Tetragonal PrFe4As2 from first principles

The starting structure is that of ErNi4As2 (P42/mnm), with Er replaced by Pr, and Ni replaced by Fe.

Method
VASP relaxed the atoms and the lattice in PBE, with PBE PAW potentials (Fe_pv, As, Pr_3), a 520 eV cutoff, Gaussian smearing of 0.1 eV and 4×4×7 k-points along the computed cell's own vectors. The spins are collinear and spin–orbit coupling is left out, so no moment has an orbital part. An atom's moment is the part within a sphere round it, so the atoms' moments needn't add up to the cell's. In a test, such moments on V to Ni lay typically 0.2 to 0.4 μB from measured ordered moments. In a test, a search of spin orders like the one below ended with antiparallel spins for three in four known antiferromagnets, and with parallel ones for seven in eight ferromagnets.

Computing times, on virtual CPUs of a shared Intel Xeon server
Method | k-points | Work | Runs | Total CPU time
PBE (VASP) | 4×4×7 | 1 cell of 14 atoms, relaxed | 7 | 7.7 h
A total includes any relaxation, mostly from another method's geometry, and further runs for band edges, spin states, other properties or references, whose cells and meshes can differ.

The 4f electrons of Pr are frozen in the core, as in Pr³⁺, so no computed moment includes theirs. By Hund's rules the free ion has 3.2 μB, from spin and orbit together, and a crystal's field can lower that. The PBE formation energy is against the pure elements, each relaxed by the same method, and has no fitted corrections. In a test on known compounds, such values lay typically 0.05 eV per atom from measured enthalpies, and over 0.18 in one case of ten. It doesn't show whether the crystal is stable against other compounds.

Structure
The crystal is tetragonal (P42/mnm). Its 14-atom cell in extended XYZ format, in Å:
14
Lattice="7.5727 0 0 0 7.5727 0 0 0 3.7981" pbc="T T T"
Fe 2.686 0.626 0
Fe 3.161 6.473 1.899
Fe 4.412 1.1 1.899
Fe 4.886 6.947 0
Fe 6.473 3.161 1.899
Fe 1.1 4.412 1.899
Fe 0.626 2.686 0
Fe 6.947 4.886 0
As 1.648 5.925 0
As 5.434 5.434 1.899
As 2.139 2.139 1.899
As 5.925 1.648 0
Pr 0 0 1.899
Pr 3.786 3.786 0

Spin moments in μB, without the 4f electrons of Pr, in the same order of atoms:
PBE: 2.33 2.33 2.33 2.33 2.33 2.33 2.33 2.33 −0.03 −0.03 −0.03 −0.03 −0.11 −0.11

Results
Property | Method and value
Net spin moment of the 14-atom cell, without the 4f electrons of Pr | PBE gives 17.97 μB
Formation energy | PBE gives −0.382 eV/atom
Volume | PBE gives 15.56 Å³ per atom

In PBE the state given has parallel spins, and no gap or one of under 0.1 eV. Its spins started with sizes of 3 μB on Fe. The crystal was first relaxed from a start with parallel spins, and two other patterns of signs were then tried at that geometry. The first state is the one given. The nearest other had antiparallel spins that cancel, and lay 34 meV per atom of Fe above it. An order that wasn't tried may lie lower. The relaxation kept the symmetry of the atoms and their starting spins. Any distortions of under 0.02 Å were then averaged out.